Relaxed structures: CaO

A uniaxial stress strained CaO along [110]. Positive strain is tensile. The atoms and the rest of the lattice relaxed, so that the only stress is the imposed one.

CaO (Fm-3m), -1.6% uniaxial strain along [110], relaxed in r2SCAN (our DFT code):
{"group": "Immm", "cell": {"a": 3.336, "b": 3.404, "c": 4.809}, "sites": [["Ca", "2a", 0, 0, 0], ["O", "2c", 0, 0, 0.5]]}

CaO (Fm-3m), -1.6% uniaxial strain along [110], relaxed in PBEsol (VASP):
{"group": "Immm", "cell": {"a": 3.323, "b": 3.392, "c": 4.79}, "sites": [["Ca", "2a", 0, 0, 0], ["O", "2c", 0, 0, 0.5]]}

CaO (Fm-3m), -1.6% uniaxial strain along [110], relaxed in LDA (our DFT code):
{"group": "Immm", "cell": {"a": 3.276, "b": 3.345, "c": 4.72}, "sites": [["Ca", "2a", 0, 0, 0], ["O", "2c", 0, 0, 0.5]]}

CaO (Fm-3m), -1.6% uniaxial strain along [110], relaxed in r2SCAN+D3(BJ) (our DFT code):
{"group": "Immm", "cell": {"a": 3.321, "b": 3.39, "c": 4.786}, "sites": [["Ca", "2a", 0, 0, 0], ["O", "2c", 0, 0, 0.5]]}

CaO (Fm-3m), -1.6% uniaxial strain along [110], relaxed in rev-vdW-DF2 (CP2K):
{"group": "Immm", "cell": {"a": 3.354, "b": 3.422, "c": 4.835}, "sites": [["Ca", "2a", 0, 0, 0], ["O", "2c", 0, 0, 0.5]]}

CaO (Fm-3m), -0.8% uniaxial strain along [110], relaxed in r2SCAN (our DFT code):
{"group": "Immm", "cell": {"a": 3.363, "b": 3.397, "c": 4.802}, "sites": [["Ca", "2a", 0, 0, 0], ["O", "2c", 0, 0, 0.5]]}

CaO (Fm-3m), -0.8% uniaxial strain along [110], relaxed in PBEsol (VASP):
{"group": "Immm", "cell": {"a": 3.35, "b": 3.384, "c": 4.783}, "sites": [["Ca", "2a", 0, 0, 0], ["O", "2c", 0, 0, 0.5]]}

CaO (Fm-3m), -0.8% uniaxial strain along [110], relaxed in LDA (our DFT code):
{"group": "Immm", "cell": {"a": 3.302, "b": 3.337, "c": 4.714}, "sites": [["Ca", "2a", 0, 0, 0], ["O", "2c", 0, 0, 0.5]]}

CaO (Fm-3m), -0.8% uniaxial strain along [110], relaxed in r2SCAN+D3(BJ) (our DFT code):
{"group": "Immm", "cell": {"a": 3.348, "b": 3.383, "c": 4.78}, "sites": [["Ca", "2a", 0, 0, 0], ["O", "2c", 0, 0, 0.5]]}

CaO (Fm-3m), -0.8% uniaxial strain along [110], relaxed in rev-vdW-DF2 (CP2K):
{"group": "Immm", "cell": {"a": 3.381, "b": 3.415, "c": 4.828}, "sites": [["Ca", "2a", 0, 0, 0], ["O", "2c", 0, 0, 0.5]]}

CaO (Fm-3m), +0.8% uniaxial strain along [110], relaxed in r2SCAN (our DFT code):
{"group": "Immm", "cell": {"a": 3.384, "b": 3.418, "c": 4.787}, "sites": [["Ca", "2a", 0, 0, 0], ["O", "2c", 0, 0, 0.5]]}

CaO (Fm-3m), +0.8% uniaxial strain along [110], relaxed in PBEsol (VASP):
{"group": "Immm", "cell": {"a": 3.37, "b": 3.404, "c": 4.769}, "sites": [["Ca", "2a", 0, 0, 0], ["O", "2c", 0, 0, 0.5]]}

CaO (Fm-3m), +0.8% uniaxial strain along [110], relaxed in LDA (our DFT code):
{"group": "Immm", "cell": {"a": 3.321, "b": 3.356, "c": 4.701}, "sites": [["Ca", "2a", 0, 0, 0], ["O", "2c", 0, 0, 0.5]]}

CaO (Fm-3m), +0.8% uniaxial strain along [110], relaxed in r2SCAN+D3(BJ) (our DFT code):
{"group": "Immm", "cell": {"a": 3.368, "b": 3.402, "c": 4.766}, "sites": [["Ca", "2a", 0, 0, 0], ["O", "2c", 0, 0, 0.5]]}

CaO (Fm-3m), +0.8% uniaxial strain along [110], relaxed in rev-vdW-DF2 (CP2K):
{"group": "Immm", "cell": {"a": 3.403, "b": 3.436, "c": 4.813}, "sites": [["Ca", "2a", 0, 0, 0], ["O", "2c", 0, 0, 0.5]]}

CaO (Fm-3m), +1.6% uniaxial strain along [110], relaxed in r2SCAN (our DFT code):
{"group": "Immm", "cell": {"a": 3.378, "b": 3.445, "c": 4.779}, "sites": [["Ca", "2a", 0, 0, 0], ["O", "2c", 0, 0, 0.5]]}

CaO (Fm-3m), +1.6% uniaxial strain along [110], relaxed in PBEsol (VASP):
{"group": "Immm", "cell": {"a": 3.364, "b": 3.431, "c": 4.761}, "sites": [["Ca", "2a", 0, 0, 0], ["O", "2c", 0, 0, 0.5]]}

CaO (Fm-3m), +1.6% uniaxial strain along [110], relaxed in LDA (our DFT code):
{"group": "Immm", "cell": {"a": 3.314, "b": 3.382, "c": 4.694}, "sites": [["Ca", "2a", 0, 0, 0], ["O", "2c", 0, 0, 0.5]]}

CaO (Fm-3m), +1.6% uniaxial strain along [110], relaxed in r2SCAN+D3(BJ) (our DFT code):
{"group": "Immm", "cell": {"a": 3.362, "b": 3.429, "c": 4.759}, "sites": [["Ca", "2a", 0, 0, 0], ["O", "2c", 0, 0, 0.5]]}

CaO (Fm-3m), +1.6% uniaxial strain along [110], relaxed in rev-vdW-DF2 (CP2K):
{"group": "Immm", "cell": {"a": 3.397, "b": 3.463, "c": 4.805}, "sites": [["Ca", "2a", 0, 0, 0], ["O", "2c", 0, 0, 0.5]]}

CaO (Fm-3m), +1.6% uniaxial strain along [110], other dimensions held, relaxed in r2SCAN (our DFT code):
{"group": "Immm", "cell": {"a": 3.39, "b": 3.445, "c": 4.795}, "sites": [["Ca", "2a", 0, 0, 0], ["O", "2c", 0, 0, 0.5]]}

CaO (Fm-3m), +1.6% uniaxial strain along [110], other dimensions held, relaxed in PBEsol (VASP):
{"group": "Immm", "cell": {"a": 3.377, "b": 3.431, "c": 4.776}, "sites": [["Ca", "2a", 0, 0, 0], ["O", "2c", 0, 0, 0.5]]}

CaO (Fm-3m), +1.6% uniaxial strain along [110], other dimensions held, relaxed in LDA (our DFT code):
{"group": "Immm", "cell": {"a": 3.329, "b": 3.382, "c": 4.708}, "sites": [["Ca", "2a", 0, 0, 0], ["O", "2c", 0, 0, 0.5]]}

CaO (Fm-3m), +1.6% uniaxial strain along [110], other dimensions held, relaxed in r2SCAN+D3(BJ) (our DFT code):
{"group": "Immm", "cell": {"a": 3.375, "b": 3.429, "c": 4.773}, "sites": [["Ca", "2a", 0, 0, 0], ["O", "2c", 0, 0, 0.5]]}

CaO (Fm-3m), +1.6% uniaxial strain along [110], other dimensions held, relaxed in rev-vdW-DF2 (CP2K):
{"group": "Immm", "cell": {"a": 3.409, "b": 3.463, "c": 4.82}, "sites": [["Ca", "2a", 0, 0, 0], ["O", "2c", 0, 0, 0.5]]}
